Relaxed structures: InFe3O6

In InFe3O6, one Fe atom in 12 (site 3 of 3) was replaced by Mn or Co. All runs used one cell of 40 atoms, in which the atoms and the lattice relaxed.

InFe3O6 (R3), spin-polarized, relaxed in PBEsol (VASP):
{"group": "R3", "cell": {"a": 5.119, "c": 13.802}, "sites": [["Fe", "3a", 0, 0, 0.3535], ["Fe", "3a", 0, 0, 0.6426], ["Fe", "3a", 0, 0, 0.8571], ["In", "3a", 0, 0, 0.1382], ["O", "9b", 0.0222, 0.3443, 0.9196], ["O", "9b", 0.0604, 0.7, 0.4166]]}

Mn substituting for Fe (site 3 of 3) in InFe3O6 (R3), 1 in 12, spin-polarized, relaxed in PBEsol (VASP):
40
Lattice="0.0002 -5.9 -4.6054 -5.1105 2.951 -4.6065 5.1094 2.9502 -4.6059" pbc="T T T"
In 0.002 -0.001 -11.893
O -0.751 -1.446 -10.319
O 1.631 0.069 -10.319
O -0.873 1.374 -10.319
Fe -2.534 -1.476 -9.532
Fe 2.548 -1.461 -9.532
Fe -0.008 2.933 -9.533
Fe 0.003 -0.002 -8.943
O -1.939 -2.833 -8.05
O 3.177 -2.84 -8.078
O -4.042 -1.331 -8.078
O 1.079 -1.334 -8.068
O -1.69 -0.268 -8.068
O 3.425 -0.267 -8.05
O 0.617 1.597 -8.068
O -1.48 3.096 -8.05
O 0.872 4.166 -8.079
In 0.002 -2.948 -7.314
In -2.549 1.472 -7.315
In 2.554 1.471 -7.315
Fe -2.55 -1.453 -6.578
Fe 2.536 -1.487 -6.578
Fe 0.021 2.935 -6.579
O -0.769 -4.359 -5.741
O 1.611 -2.929 -5.744
O -0.796 -1.493 -5.688
O -3.337 0.07 -5.744
O 1.694 0.052 -5.688
O -0.891 1.437 -5.688
O 4.162 1.508 -5.741
O -3.385 2.846 -5.741
O 1.733 2.855 -5.745
Mn 0.002 -0.001 -4.808
Fe -0.011 -2.986 -4.364
Fe -2.575 1.502 -4.365
Fe 2.594 1.478 -4.365
O 0.612 -1.323 -3.532
O -1.447 0.131 -3.533
O 0.842 1.187 -3.534
Fe 0.003 -0.002 -1.939

Co substituting for Fe (site 3 of 3) in InFe3O6 (R3), 1 in 12, spin-polarized, relaxed in PBEsol (VASP):
{"group": "R3", "cell": {"a": 10.211, "c": 13.762}, "sites": [["Co", "3a", 0, 0, 0.6561], ["Fe", "3a", 0, 0, 0.3527], ["Fe", "3a", 0, 0, 0.8592], ["Fe", "9b", 0.0025, 0.5028, 0.3515], ["Fe", "9b", 0.1666, 0.3335, 0.9768], ["Fe", "9b", 0.1672, 0.3353, 0.1918], ["In", "3a", 0, 0, 0.1374], ["In", "9b", 0.0028, 0.5024, 0.1379], ["O", "9b", 0.0033, 0.3437, 0.2513], ["O", "9b", 0.0066, 0.8344, 0.5896], ["O", "9b", 0.0068, 0.8447, 0.2534], ["O", "9b", 0.0109, 0.196, 0.0819], ["O", "9b", 0.012, 0.1476, 0.745], ["O", "9b", 0.0136, 0.6984, 0.0844], ["O", "9b", 0.1703, 0.6771, 0.5849], ["O", "9b", 0.1809, 0.0316, 0.4164]]}
